Relaxed structures: Si3N4

In Si3N4, every Si atom was replaced by Ge or Sn. Each began in the structure of Si3N4, and the atoms and the lattice relaxed within its symmetry.

Ge3N4 (Fd-3m), relaxed in revTPSS (VASP):
{"group": "Fd-3m", "origin": 2, "cell": {"a": 8.31}, "sites": [["Ge", "8b", 0.125, 0.125, 0.625], ["Ge", "16c", 0, 0, 0], ["N", "32e", 0.0083, 0.0083, 0.2417]]}

Ge3N4 (Fd-3m), relaxed in PBE (CP2K):
{"group": "Fd-3m", "origin": 2, "cell": {"a": 8.363}, "sites": [["Ge", "8b", 0.125, 0.125, 0.625], ["Ge", "16c", 0, 0, 0], ["N", "32e", 0.0085, 0.0085, 0.2415]]}

Sn3N4 (Fd-3m), relaxed in revTPSS (VASP):
{"group": "Fd-3m", "origin": 2, "cell": {"a": 9.077}, "sites": [["N", "32e", 0.009, 0.009, 0.241], ["Sn", "8b", 0.125, 0.125, 0.625], ["Sn", "16c", 0, 0, 0]]}

Sn3N4 (Fd-3m), relaxed in PBE (CP2K):
{"group": "Fd-3m", "origin": 2, "cell": {"a": 9.229}, "sites": [["N", "32e", 0.0094, 0.0094, 0.2406], ["Sn", "8b", 0.125, 0.125, 0.625], ["Sn", "16c", 0, 0, 0]]}
